Relaxed structures: NbSe2

In NbSe2, one Nb atom in 8 was replaced by Ca, Cu or Pd. All runs used one cell of 24 atoms, in which the atoms and the lattice relaxed.

Ca substituting for Nb in NbSe2 (P63/mmc), 1 in 8, relaxed in r2SCAN+D3(BJ):
{"group": "P-6m2", "cell": {"a": 7.051, "c": 12.793}, "sites": [["Ca", "1a", 0, 0, 0], ["Nb", "1f", "2/3", "1/3", 0.5], ["Nb", "3j", 0.0211, 0.5105, 0], ["Nb", "3k", 0.174, 0.3479, 0.5], ["Se", "2g", 0, 0, 0.3762], ["Se", "2i", "2/3", "1/3", 0.1227], ["Se", "6n", 0.1778, 0.3557, 0.1351], ["Se", "6n", 0.5018, 0.0035, 0.3704]]}

Ca substituting for Nb in NbSe2 (P63/mmc), 1 in 8, relaxed in rVV10:
{"group": "P-6m2", "cell": {"a": 7.141, "c": 12.875}, "sites": [["Ca", "1a", 0, 0, 0], ["Nb", "1f", "2/3", "1/3", 0.5], ["Nb", "3j", 0.0216, 0.5108, 0], ["Nb", "3k", 0.173, 0.346, 0.5], ["Se", "2g", 0, 0, 0.3743], ["Se", "2i", "2/3", "1/3", 0.1239], ["Se", "6n", 0.1774, 0.3549, 0.1368], ["Se", "6n", 0.5015, 0.003, 0.3689]]}

Ca substituting for Nb in NbSe2 (P63/mmc), 1 in 8, relaxed in HSE06+D3(BJ):
{"group": "P-6m2", "cell": {"a": 6.916, "c": 12.319}, "sites": [["Ca", "1a", 0, 0, 0], ["Nb", "1f", "2/3", "1/3", 0.5], ["Nb", "3j", 0.0223, 0.5111, 0], ["Nb", "3k", 0.1748, 0.3495, 0.5], ["Se", "2g", 0, 0, 0.3725], ["Se", "2i", "2/3", "1/3", 0.1267], ["Se", "6n", 0.1775, 0.355, 0.1404], ["Se", "6n", 0.5025, 0.0051, 0.3652]]}

Cu substituting for Nb in NbSe2 (P63/mmc), 1 in 8, relaxed in r2SCAN+D3(BJ):
{"group": "P-6m2", "cell": {"a": 6.881, "c": 12.956}, "sites": [["Cu", "1a", 0, 0, 0], ["Nb", "1f", "2/3", "1/3", 0.5], ["Nb", "3j", 0.0136, 0.5068, 0], ["Nb", "3k", 0.1732, 0.3464, 0.5], ["Se", "2g", 0, 0, 0.3756], ["Se", "2i", "2/3", "1/3", 0.1259], ["Se", "6n", 0.1685, 0.337, 0.1302], ["Se", "6n", 0.5012, 0.0025, 0.3699]]}

Cu substituting for Nb in NbSe2 (P63/mmc), 1 in 8, relaxed in rVV10:
{"group": "P-6m2", "cell": {"a": 6.978, "c": 13.049}, "sites": [["Cu", "1a", 0, 0, 0], ["Nb", "1f", "2/3", "1/3", 0.5], ["Nb", "3j", 0.0124, 0.5062, 0], ["Nb", "3k", 0.1719, 0.3438, 0.5], ["Se", "2g", 0, 0, 0.3735], ["Se", "2i", "2/3", "1/3", 0.1274], ["Se", "6n", 0.1692, 0.3384, 0.1319], ["Se", "6n", 0.501, 0.0019, 0.3686]]}

Cu substituting for Nb in NbSe2 (P63/mmc), 1 in 8, relaxed in HSE06+D3(BJ):
{"group": "P-6m2", "cell": {"a": 6.734, "c": 12.492}, "sites": [["Cu", "1a", 0, 0, 0], ["Nb", "1f", "2/3", "1/3", 0.5], ["Nb", "3j", 0.0144, 0.5072, 0], ["Nb", "3k", 0.1739, 0.3478, 0.5], ["Se", "2g", 0, 0, 0.3718], ["Se", "2i", "2/3", "1/3", 0.1303], ["Se", "6n", 0.1693, 0.3385, 0.1362], ["Se", "6n", 0.5016, 0.0032, 0.3647]]}

Pd substituting for Nb in NbSe2 (P63/mmc), 1 in 8, relaxed in r2SCAN+D3(BJ):
{"group": "P-6m2", "cell": {"a": 6.879, "c": 12.897}, "sites": [["Nb", "1f", "2/3", "1/3", 0.5], ["Nb", "3j", 0.0104, 0.5052, 0], ["Nb", "3k", 0.1733, 0.3467, 0.5], ["Pd", "1a", 0, 0, 0], ["Se", "2g", 0, 0, 0.3752], ["Se", "2i", "2/3", "1/3", 0.127], ["Se", "6n", 0.1699, 0.3398, 0.1309], ["Se", "6n", 0.5012, 0.0023, 0.3692]]}

Pd substituting for Nb in NbSe2 (P63/mmc), 1 in 8, relaxed in HSE06+D3(BJ):
{"group": "P-6m2", "cell": {"a": 6.73, "c": 12.413}, "sites": [["Nb", "1f", "2/3", "1/3", 0.5], ["Nb", "3j", 0.0113, 0.5056, 0], ["Nb", "3k", 0.1736, 0.3472, 0.5], ["Pd", "1a", 0, 0, 0], ["Se", "2g", 0, 0, 0.3708], ["Se", "2i", "2/3", "1/3", 0.1318], ["Se", "6n", 0.1686, 0.3373, 0.1364], ["Se", "6n", 0.5012, 0.0024, 0.3638]]}
